Ag2HfSO6 (Fm-3m)

Ag2HfSO6 was derived from Ag2HfTeO6 (Fm-3m) by replacing Te by S.

HSE06: hybrid DFT (VASP), gave the structure
r2SCAN: meta-GGA DFT (VASP), relaxed for itself
PET-OMat-S+D3(BJ): machine-learned potential, relaxed for itself
mBJ: DFT with a model potential (VASP), at the HSE06 geometry

Computing times, on virtual CPUs of a shared Intel Xeon server
Method | k-points | One run
HSE06 (VASP) | 3×3×3 | 7.1 min on 4 CPUs
r2SCAN (VASP) | 6×6×6 | 1.8 min on 1 CPU
TASK (VASP) | 6×6×6 | 74 s on 1 CPU
mBJ (VASP) | 6×6×6 | 2 min on 1 CPU
r2SCANh (VASP) | 3×3×3 | 3.8 min on 4 CPUs
G0W0@HSE06 (VASP) | 2×2×2 | 6.4 min on 6 CPUs
QSGW (VASP) | 2×2×2 | 18 min on 8 CPUs
PET-OMat-S+D3(BJ) | n/a | under 1 s on 1 CPU
One run is the wall time to compute the 10-atom cell from scratch, at fixed geometry with those k-points, plus any analysis of its bands, orbitals and charges, which differs between methods. Semilocal runs correct the energies, forces and stresses of HSE06 (VASP) for a coarse k-mesh, and a single run's time leaves them out.

A machine-learned potential finds that this structure, once disturbed, distorts and gains at least 11 meV per atom. The formation energy's elemental references include the S8 molecule. The HSE06 k-mesh is coarse, which can put its gap about 0.05 eV off.

{"space_group": "Fm-3m (No. 225)", "abc_angstrom": [7.456, 7.456, 7.456], "angles": [90, 90, 90], "sites": [["O", "24e", 0, 0, 0.2774], ["Ag", "8c", 0.25, 0.25, 0.25], ["S", "4b", 0, 0, 0.5], ["Hf", "4a", 0, 0, 0]]}

Hf has 6 O at 2.07 Å; S has 6 O at 1.66 Å.

At 0 K, PET-OMat-S+D3(BJ) finds it unstable, with imaginary vibration at the zone centre (down to 141i cm⁻¹).

Band gap (eV): HSE06 gives 3.82, r2SCAN gives 2.55, mBJ gives 3.07
Formation energy (eV/atom): HSE06 gives −1.297, r2SCAN gives −1.404
Volume per atom (Å³): HSE06 gives 10.36, r2SCAN gives 10.45, PET-OMat-S+D3(BJ) gives 10.58
Bulk modulus (GPa): PET-OMat-S+D3(BJ) gives 204
Harmonic-mean electron mass (m_e): HSE06 gives 0.338, r2SCAN gives 0.325, mBJ gives 0.526
Harmonic-mean hole mass (m_e): HSE06 gives 2.38

In HSE06 the gap is indirect; the conduction edge is mainly Ag s and O s. QSGW tends to overestimate gaps. The self-consistent QSGW in the program VASP gives a band gap of 4.33 eV.